Computed properties of Cd2Ge2AsP2Sb (C2)

Cd2Ge2AsP2Sb was derived from Cd2Sn2As3Sb (C2) by replacing 66.7% of the As by P in an ordered pattern, then replacing Sn by Ge.

Method
r2SCAN: meta-GGA DFT (our DFT code), gave the structure
HSE06: hybrid DFT (VASP), at the r2SCAN geometry
PBEsol: plane-wave DFT (our DFT code), relaxed for itself

Computing times, on virtual CPUs of a shared AMD EPYC server
Method | k-points | One run
r2SCAN (our DFT code) | 7×7×7 | 4.7 min on 1 CPU
PBEsol (our DFT code) | 7×7×7 | 2.4 min on 1 CPU
revTPSS (VASP) | 7×7×7 | not given
B3LYP+SOC (our DFT code) | 3×3×3 | 2.6 min on 8 CPUs
HSE06 (VASP) | 6×6×6 | not given
One run is the wall time to compute the 8-atom cell from scratch, at fixed geometry with those k-points, plus any analysis of its bands, orbitals and charges, which differs between methods. HSE06 (VASP) takes its exact exchange from every second k-point along each axis. Semilocal runs correct the energies, forces and stresses of B3LYP+SOC (our DFT code) for a coarse k-mesh, and a single run's time leaves them out.

Spin-orbit coupling is left out of the properties listed below, though the crystal holds Sb. The formation energy's elemental references include orthorhombic P.

Structure
The crystal is monoclinic (C2). Its primitive cell in POSCAR format:
Cd2Ge2AsP2Sb
1.0
6.3802 -2.9485 -0.0942
6.3802 2.9485 -0.0942
-2.6923 0 5.404
As P Cd Ge Sb
1 2 2 2 1
Direct
0.7437 0.2563 0.5
0.5154 0.9845 0.7118
0.0155 0.4846 0.2882
0.1386 0.1411 0.8783
0.8589 0.8614 0.1217
0.6545 0.6091 0.392
0.3909 0.3455 0.608
0.2809 0.7191 0

Cd has 1 As at 2.63, 2 P at 2.60 to 2.61 and 1 Sb at 2.77 Å; Ge has 1 As at 2.44, 2 P at 2.36 to 2.37 and 1 Sb at 2.61 Å.

Properties
Property | r2SCAN | HSE06 | PBEsol
Band gap (eV) | 0.45 | 0.84 | 0.08
Formation energy (eV/atom) | −0.096 | n/a | −0.019
Volume per atom (Å³) | 25.23 | n/a | 24.82
Harmonic-mean electron mass (m_e) | 0.045 | n/a | n/a
Harmonic-mean hole mass (m_e) | 0.09 | n/a | n/a
Highest TO phonon at Γ (cm⁻¹) | 340 | n/a | 337

In r2SCAN the gap is direct; the conduction edge is mainly Cd s, P s and Ge s.

Stability
At 0 K, r2SCAN finds no imaginary vibration at the zone centre.